Relaxed structures: Pt2PdGe

In Pt2PdGe, one Ge atom in 8 was replaced by Si or Sn. All runs used one cell of 32 atoms, in which the atoms and the lattice relaxed.

Pt2PdGe (Fmmm), relaxed in HSE06:
{"group": "Fmmm", "cell": {"a": 7.698, "b": 7.762, "c": 8.013}, "sites": [["Ge", "8i", 0, 0, 0.2472], ["Pd", "8g", 0.1893, 0, 0.5], ["Pt", "8f", 0.25, 0.25, 0.25], ["Pt", "8h", 0, 0.1932, 0]]}

Si substituting for Ge in Pt2PdGe (Fmmm), 1 in 8, relaxed in r2SCAN:
{"group": "Imm2", "cell": {"a": 7.776, "b": 15.411, "c": 8.025}, "sites": [["Ge", "2a", 0, 0, 0.7473], ["Ge", "2b", 0, 0.5, 0.2537], ["Ge", "2b", 0, 0.5, 0.7467], ["Ge", "4d", 0, 0.2501, 0.753], ["Ge", "4d", 0, 0.2506, 0.2467], ["Pd", "4d", 0, 0.0926, 0.0061], ["Pd", "4d", 0, 0.1562, 0.4998], ["Pd", "4d", 0, 0.3444, 0.5003], ["Pd", "4d", 0, 0.4063, 0.9996], ["Pt", "4c", 0.1887, 0, 0.4943], ["Pt", "4c", 0.1929, 0.5, 0.5004], ["Pt", "8e", 0.1923, 0.2499, 0.9997], ["Pt", "8e", 0.247, 0.1241, 0.25], ["Pt", "8e", 0.2481, 0.1241, 0.7496], ["Si", "2a", 0, 0, 0.2547]]}

Si substituting for Ge in Pt2PdGe (Fmmm), 1 in 8, relaxed in PBEsol:
{"group": "Imm2", "cell": {"a": 7.73, "b": 15.292, "c": 7.992}, "sites": [["Ge", "2a", 0, 0, 0.7483], ["Ge", "2b", 0, 0.5, 0.2528], ["Ge", "2b", 0, 0.5, 0.7472], ["Ge", "4d", 0, 0.2502, 0.7523], ["Ge", "4d", 0, 0.2508, 0.2475], ["Pd", "4d", 0, 0.0943, 0.0053], ["Pd", "4d", 0, 0.1547, 0.4997], ["Pd", "4d", 0, 0.3461, 0.5006], ["Pd", "4d", 0, 0.4047, 0.9995], ["Pt", "4c", 0.1914, 0, 0.4951], ["Pt", "4c", 0.1956, 0.5, 0.5003], ["Pt", "8e", 0.1949, 0.2498, 0.9997], ["Pt", "8e", 0.2469, 0.124, 0.25], ["Pt", "8e", 0.2485, 0.1243, 0.7496], ["Si", "2a", 0, 0, 0.2541]]}

Si substituting for Ge in Pt2PdGe (Fmmm), 1 in 8, relaxed in HSE06:
{"group": "Imm2", "cell": {"a": 7.745, "b": 15.39, "c": 7.995}, "sites": [["Ge", "2a", 0, 0, 0.2519], ["Ge", "2b", 0, 0.5, 0.2518], ["Ge", "2b", 0, 0.5, 0.7461], ["Ge", "4d", 0, 0.2502, 0.753], ["Ge", "4d", 0, 0.2505, 0.2483], ["Pd", "4d", 0, 0.0929, 0.9919], ["Pd", "4d", 0, 0.1559, 0.501], ["Pd", "4d", 0, 0.3448, 0.5022], ["Pd", "4d", 0, 0.406, 0.9989], ["Pt", "4c", 0.1889, 0, 0.5071], ["Pt", "4c", 0.193, 0.5, 0.4992], ["Pt", "8e", 0.1925, 0.2498, 0.9999], ["Pt", "8e", 0.2464, 0.1237, 0.2504], ["Pt", "8e", 0.2495, 0.1247, 0.7499], ["Si", "2a", 0, 0, 0.7458]]}

Sn substituting for Ge in Pt2PdGe (Fmmm), 1 in 8, relaxed in r2SCAN:
{"group": "Imm2", "cell": {"a": 7.838, "b": 15.451, "c": 8.07}, "sites": [["Ge", "2a", 0, 0, 0.2576], ["Ge", "2b", 0, 0.5, 0.254], ["Ge", "2b", 0, 0.5, 0.7464], ["Ge", "4d", 0, 0.2469, 0.2447], ["Ge", "4d", 0, 0.2495, 0.7533], ["Pd", "4d", 0, 0.0974, 0.0168], ["Pd", "4d", 0, 0.1536, 0.4986], ["Pd", "4d", 0, 0.3432, 0.494], ["Pd", "4d", 0, 0.4043, 0.003], ["Pt", "4c", 0.1939, 0.5, 0.4983], ["Pt", "4c", 0.2022, 0, 0.4878], ["Pt", "8e", 0.1943, 0.2505, 0.001], ["Pt", "8e", 0.2404, 0.3728, 0.7488], ["Pt", "8e", 0.2497, 0.3736, 0.2501], ["Sn", "2a", 0, 0, 0.7494]]}

Sn substituting for Ge in Pt2PdGe (Fmmm), 1 in 8, relaxed in PBEsol:
{"group": "Imm2", "cell": {"a": 7.795, "b": 15.339, "c": 8.026}, "sites": [["Ge", "2a", 0, 0, 0.7438], ["Ge", "2b", 0, 0.5, 0.2532], ["Ge", "2b", 0, 0.5, 0.7472], ["Ge", "4d", 0, 0.2477, 0.754], ["Ge", "4d", 0, 0.2492, 0.2469], ["Pd", "4d", 0, 0.0993, 0.9859], ["Pd", "4d", 0, 0.1519, 0.5006], ["Pd", "4d", 0, 0.3452, 0.5032], ["Pd", "4d", 0, 0.4024, 0.9988], ["Pt", "4c", 0.197, 0.5, 0.5011], ["Pt", "4c", 0.2053, 0, 0.5109], ["Pt", "8e", 0.1976, 0.2505, 0.9996], ["Pt", "8e", 0.2432, 0.3731, 0.2511], ["Pt", "8e", 0.2477, 0.3736, 0.7499], ["Sn", "2a", 0, 0, 0.2508]]}

Sn substituting for Ge in Pt2PdGe (Fmmm), 1 in 8, relaxed in HSE06:
{"group": "Imm2", "cell": {"a": 7.802, "b": 15.44, "c": 8.043}, "sites": [["Ge", "2a", 0, 0, 0.743], ["Ge", "2b", 0, 0.5, 0.252], ["Ge", "2b", 0, 0.5, 0.7463], ["Ge", "4d", 0, 0.2473, 0.7549], ["Ge", "4d", 0, 0.2491, 0.2479], ["Pd", "4d", 0, 0.0977, 0.9826], ["Pd", "4d", 0, 0.1532, 0.5037], ["Pd", "4d", 0, 0.3436, 0.5069], ["Pd", "4d", 0, 0.4039, 0.9954], ["Pt", "4c", 0.194, 0.5, 0.5018], ["Pt", "4c", 0.2022, 0, 0.512], ["Pt", "8e", 0.1945, 0.2505, 0.9987], ["Pt", "8e", 0.2386, 0.3729, 0.2512], ["Pt", "8e", 0.2488, 0.1266, 0.2497], ["Sn", "2a", 0, 0, 0.2495]]}
